Relaxed structures: BiSbSeTe2

In a sheet of BiSbSeTe2, every Bi atom was replaced by Sc, Ga or As. Each began in the structure of BiSbSeTe2, and the atoms and the in-plane lattice relaxed within its symmetry.

A sheet of ScSbSeTe2, relaxed in PBE (GPAW):
10
Lattice="0 -7.3333 0 4.0949 0 0 0 0 20.0894" pbc="T T F"
Te 2.047 -6.083 6.538
Se 0 -2.624 6.653
Sb 2.047 -1.271 7.906
Sc 0 -4.855 8.297
Se 2.047 -3.887 9.902
Te 0 -7.25 10.012
Sc 2.047 -5.923 11.646
Sb 0 -2.46 12.076
Te 0 -4.952 13.491
Te 2.047 -1.027 13.536

A sheet of GaSbSeTe2, relaxed in PBE (GPAW):
10
Lattice="0 -6.7587 0 4.2278 0 0 0 0 19.9382" pbc="T T F"
Te 2.114 -6.722 5.57
Se 0 -3.145 6.256
Ga 0 -5.491 6.78
Sb 2.114 -1.815 7.801
Te 0 -6.712 9.126
Se 2.114 -3.394 10.833
Sb 0 -1.679 11.998
Ga 2.114 -4.528 12.977
Te 2.114 -0.265 13.681
Te 0 -3.423 14.289

A sheet of AsSbSeTe2, relaxed in PBE (GPAW):
10
Lattice="0 -7.1423 0 4.0957 0 0 0 0 19.8899" pbc="T T F"
Te 2.048 -5.781 6.34
Se 0 -2.474 6.494
As 0 -4.616 7.82
Sb 2.048 -1.291 8.117
Se 2.048 -3.584 9.782
Te 0 -7.006 9.956
Sb 0 -2.445 11.577
As 2.048 -6.036 12.015
Te 2.048 -1.186 13.429
Te 0 -4.863 13.542
